Crystal record: Ag2GaBiGeO6 (C2)

This crystal was built from Ag2In2GeO6 (C2/m) by replacing 50% of the In by Ga in an ordered pattern, then replacing In by Bi.

Method
We optimised the atoms and lattice with plane-wave r2SCAN in VASP, keeping the symmetry. We then ran the hybrid HSE06 (VASP) on the result. For comparison we relaxed it with PBEsol (VASP).

Computing times, on virtual CPUs of a shared Intel Xeon server
Method | k-points | One run
r2SCAN (VASP) | 5×5×4 | 5.7 min on 1 CPU
PBEsol (VASP) | 5×5×4 | 3.1 min on 1 CPU
LAK (VASP) | 5×5×4 | 7.3 min on 1 CPU
mBEEF (VASP) | 5×5×4 | 3.5 min on 2 CPUs
DD-RSH-CAM (VASP) | 3×3×2 | 5.6 min on 8 CPUs
HSE06 (VASP) | 3×3×2 | 4.2 min on 8 CPUs
HSE06+BSE (VASP) | 6×6×4 | 26 min on 16 CPUs
One run is the wall time to compute the 11-atom cell from scratch, at fixed geometry with those k-points, plus any analysis of its bands, orbitals and charges, which differs between methods. One run of DD-RSH-CAM (VASP) leaves out the run for its permittivity. The time of a method with +BSE in its name includes its semilocal bands and screening, but not the run whose gap it borrows.

Spin-orbit coupling is left out of the properties listed below, though the crystal holds Bi. Optical values are for the mean permittivity over polarisations, from direct transitions, broadened by 0.1 eV or more, and lack excitons, local fields and phonons. They have a k-mesh of their own (8×8×6), which can leave them a few per cent off. For HSE06 they come from the transitions of r2SCAN, all moved by the difference between the direct gaps, which can jump by a few tenths of an eV where that gap changes its k-point or its bands. The onset of absorption is not the band gap. In tests on known crystals, it was typically 23% too low in PBEsol and 8% too low in r2SCAN, but 9% too high with the hybrid HSE06. In tests on transparent crystals, the index at 589 nm was typically 11% too high in PBEsol and 6% too high in r2SCAN, and 3 or 4% off with the hybrid HSE06.

Structure
The crystal is monoclinic (C2). Its primitive cell in POSCAR format:
Ag2GaBiGeO6
1.0
2.7073 -4.7387 0.006
2.7073 4.7387 0.006
-0.9612 0 6.2688
O Ge Ag Ga Bi
6 1 2 1 1
Direct
0.348 0.2994 0.6592
0.7006 0.652 0.3408
0.9227 0.2426 0.3327
0.9919 0.7112 0.6747
0.7574 0.0773 0.6673
0.2888 0.0081 0.3253
0.0057 0.9943 0.5
0.8322 0.1678 0
0.1444 0.8556 0
0.6663 0.3337 0.5
0.342 0.658 0.5

Ga has 6 O at 2.01 to 2.07 Å; Ge has 6 O at 1.90 to 1.98 Å; Bi has 6 O at 2.28 to 2.41 Å.

Properties
Property | r2SCAN | HSE06 | PBEsol
Band gap (eV) | 2.42 | 3.45 | 2.02
Formation energy (eV/atom) | −1.205 | n/a | −1.141
Volume per atom (Å³) | 14.63 | n/a | 14.56
Onset of strong absorption (10 per μm), in eV | 3.08 | 4.02 | 2.75
Reflectance at 589 nm (%) | 16.3 | 13.5 | 19.8
Refractive index at 589 nm | 2.36 | 2.16 | 2.61

In r2SCAN the gap is indirect; the valence edge is mainly Ag d and O p. Excitons were added by the Bethe-Salpeter equation (HSE06+BSE, in VASP), on r2SCAN bands moved rigidly to the gap of HSE06. In tests, such excitons' binding energies lay 10 to 90% above those of published calculations. The ions are held still. In a polar crystal their screening weakens the real binding, at times severalfold if it is well under 1 eV. The equation's k-mesh and limited bands can put its refractive index 5% off, or 10% near the absorption edge. HSE06's gap is often 1 to 3 eV too narrow in a wide-gap crystal, and about 1 eV in a thin film, which puts the excitons too low by as much, and an index up to 15% too high. In HSE06+BSE, the lowest direct exciton's binding energy is 0.44 eV and the mean refractive index at 589 nm is 2.34. The binding energy counts from the smallest direct gap, and that exciton is dark or weak.

Stability
At 0 K, the machine-learned potential MACE-MPA-0 finds a vibration that is very soft or unstable.